Crystal record: LiMnVO5 (Pmn21)

The starting structure is that of NaV2O5 (Pmn21), with the V on one of its sites replaced by Mn, and Na replaced by Li.

Method
VASP relaxed the atoms and the lattice in PBE+U, with PBE PAW potentials (Li_sv, O, V_pv, Mn_pv), a 520 eV cutoff, Gaussian smearing of 0.05 eV, U = 3.25 eV on V d, U = 3.9 eV on Mn d and 6×5×2 k-points along the computed cell's own vectors. r2SCAN was run once at that geometry, with no U, from the same starting spins. The spins are collinear and spin–orbit coupling is left out, so no moment has an orbital part. An atom's moment is the part within a sphere round it, so the atoms' moments needn't add up to the cell's. In a test, such moments on V to Ni lay typically 0.2 to 0.4 μB from measured ordered moments. In a test, a search of spin orders like the one below ended with antiparallel spins for three in four known antiferromagnets, and with parallel ones for seven in eight ferromagnets.

Computing times, on virtual CPUs of a shared Intel Xeon server
Method | k-points | Work | Runs | Total CPU time
PBE+U (VASP) | 6×5×2 | 1 cell of 16 atoms, relaxed | 4 | 33 min
r2SCAN (VASP) | 6×5×2 | 1 cell of 16 atoms, fixed geometry | 1 | 28 min
A total includes any relaxation, mostly from another method's geometry, and further runs for band edges, spin states, other properties or references, whose cells and meshes can differ.

The PBE+U formation energy is against the pure elements, each relaxed by the same method but with no U on V or Mn. It includes the fitted corrections of Wang et al. (2021) that the Materials Project uses: −0.687 eV for each O, −1.700 eV for each V and −1.668 eV for each Mn. In a test on known compounds, such values lay typically 0.05 eV per atom from measured enthalpies, and over 0.18 in one case of ten. It doesn't show whether the crystal is stable against other compounds.

Structure
The crystal is orthorhombic (Pmn21). Its 16-atom cell in extended XYZ format, in Å:
16
Lattice="3.6272 0 0 0 4.6095 0 0 0 11.6571" pbc="T T T"
Li 1.814 4.179 0.907
Li 0 0.431 6.736
O 0 2.513 11.531
O 1.814 2.097 5.703
O 1.814 2.505 9.433
O 1.814 2.369 1.934
O 0 2.24 7.762
O 0 2.104 3.604
O 0 0.374 9.938
O 0 0.22 1.354
O 1.814 4.39 7.183
O 1.814 4.236 4.11
V 1.814 2.62 4.023
V 0 1.99 9.851
Mn 0 1.926 1.676
Mn 1.814 2.683 7.504

Spin moments in μB, in the same order of atoms:
PBE+U: 0.00 0.00 −0.06 −0.06 −0.04 −0.04 −0.04 −0.04 −0.03 0.00 0.00 −0.03 0.10 0.10 3.00 3.00
r2SCAN: 0.00 0.00 −0.03 −0.03 −0.01 0.01 0.01 −0.01 −0.02 0.11 0.11 −0.02 0.10 0.10 2.74 2.74

Results
Net spin moment of the 16-atom cell: PBE+U gives 6.00 μB, r2SCAN gives 6.00 μB
Formation energy: PBE+U gives −2.043 eV/atom
Volume: PBE+U gives 12.18 Å³ per atom

In PBE+U the state given has parallel spins, and a gap at the computed k-points. Its spins started with sizes of 3 μB on V and 5 μB on Mn. The crystal was first relaxed from a start with parallel spins, and one other pattern of signs was then tried at that geometry. The first state is the one given. The other had antiparallel spins that cancel, and lay 2 meV per atom of Mn above it. So small a difference leaves the true order open. The relaxation kept the symmetry of the atoms and their starting spins. Any distortions of under 0.02 Å were then averaged out.